Relaxed structures: Cd3PAs

In Cd3PAs, every Cd atom was replaced by Mg or Zn. Each began in the structure of Cd3PAs, and the atoms and the lattice relaxed within its symmetry.

Cd3PAs (Cmme), unstable to distortion according to a learned potential, relaxed in r2SCAN (VASP):
{"group": "Cmme", "cell": {"a": 8.744, "b": 9.028, "c": 6.302}, "sites": [["As", "4e", 0.25, 0.25, 0], ["Cd", "4g", 0, 0.25, 0.2734], ["Cd", "8l", 0.25, 0, 0.2503], ["P", "4d", 0, 0, 0.5]]}

Cd3PAs (Cmme), unstable to distortion according to a learned potential, relaxed in AM05 (SIESTA):
{"group": "Cmme", "cell": {"a": 8.455, "b": 9.213, "c": 6.32}, "sites": [["As", "4e", 0.25, 0.25, 0], ["Cd", "4g", 0, 0.25, 0.2953], ["Cd", "8l", 0.25, 0, 0.2437], ["P", "4d", 0, 0, 0.5]]}

Mg3PAs (Cmme), unstable to distortion according to a learned potential, relaxed in r2SCAN (VASP):
{"group": "Cmme", "cell": {"a": 8.476, "b": 8.685, "c": 6.066}, "sites": [["As", "4e", 0.25, 0.25, 0], ["Mg", "4g", 0, 0.25, 0.2685], ["Mg", "8l", 0.25, 0, 0.2511], ["P", "4d", 0, 0, 0.5]]}

Mg3PAs (Cmme), unstable to distortion according to a learned potential, relaxed in AM05 (SIESTA):
{"group": "Cmme", "cell": {"a": 8.537, "b": 8.808, "c": 6.132}, "sites": [["As", "4e", 0.25, 0.25, 0], ["Mg", "4g", 0, 0.25, 0.2721], ["Mg", "8l", 0.25, 0, 0.2505], ["P", "4d", 0, 0, 0.5]]}

Zn3PAs (Cmme), unstable to distortion according to a learned potential, relaxed in r2SCAN (VASP):
{"group": "Cmme", "cell": {"a": 8.024, "b": 8.216, "c": 5.764}, "sites": [["As", "4e", 0.25, 0.25, 0], ["P", "4d", 0, 0, 0.5], ["Zn", "4g", 0, 0.25, 0.2706], ["Zn", "8l", 0.25, 0, 0.2541]]}

Zn3PAs (Cmme), unstable to distortion according to a learned potential, relaxed in PBEsol (VASP):
{"group": "Cmme", "cell": {"a": 7.932, "b": 8.218, "c": 5.765}, "sites": [["As", "4e", 0.25, 0.25, 0], ["P", "4d", 0, 0, 0.5], ["Zn", "4g", 0, 0.25, 0.2765], ["Zn", "8l", 0.25, 0, 0.2521]]}

Zn3PAs (Cmme), unstable to distortion according to a learned potential, relaxed in AM05 (SIESTA):
{"group": "Cmme", "cell": {"a": 7.869, "b": 8.343, "c": 5.81}, "sites": [["As", "4e", 0.25, 0.25, 0], ["P", "4d", 0, 0, 0.5], ["Zn", "4g", 0, 0.25, 0.2872], ["Zn", "8l", 0.25, 0, 0.2494]]}
